Relaxed structures: BaMg2As2

The crystal structure of BaMg2As2 was changed from I4/mmm to P-3m1 or Fddd. The composition was held, and the atoms and the lattice relaxed within each structure's symmetry.

BaMg2As2 (I4/mmm), relaxed in OFR2 (VASP):
{"group": "I4/mmm", "cell": {"a": 4.289, "c": 13.579}, "sites": [["As", "4e", 0, 0, 0.3653], ["Ba", "2a", 0, 0, 0], ["Mg", "4d", 0, 0.5, 0.25]]}

BaMg2As2 (P-3m1), relaxed in r2SCAN (VASP):
{"group": "P-3m1", "cell": {"a": 4.481, "c": 7.755}, "sites": [["As", "2d", "1/3", "2/3", 0.7255], ["Ba", "1a", 0, 0, 0], ["Mg", "2d", "1/3", "2/3", 0.3775]]}

BaMg2As2 (Fddd), relaxed in r2SCAN (VASP):
{"group": "Fddd", "origin": 2, "cell": {"a": 8.7, "b": 11.045, "c": 11.4}, "sites": [["As", "16f", 0.125, 0.3272, 0.125], ["Ba", "8b", 0.125, 0.125, 0.625], ["Mg", "16g", 0.125, 0.125, 0.2567]]}

BaMg2As2 (Fddd), relaxed in PBEsol (VASP):
{"group": "Fddd", "origin": 2, "cell": {"a": 8.743, "b": 10.975, "c": 11.245}, "sites": [["As", "16f", 0.125, 0.3295, 0.125], ["Ba", "8b", 0.125, 0.125, 0.625], ["Mg", "16g", 0.125, 0.125, 0.2572]]}
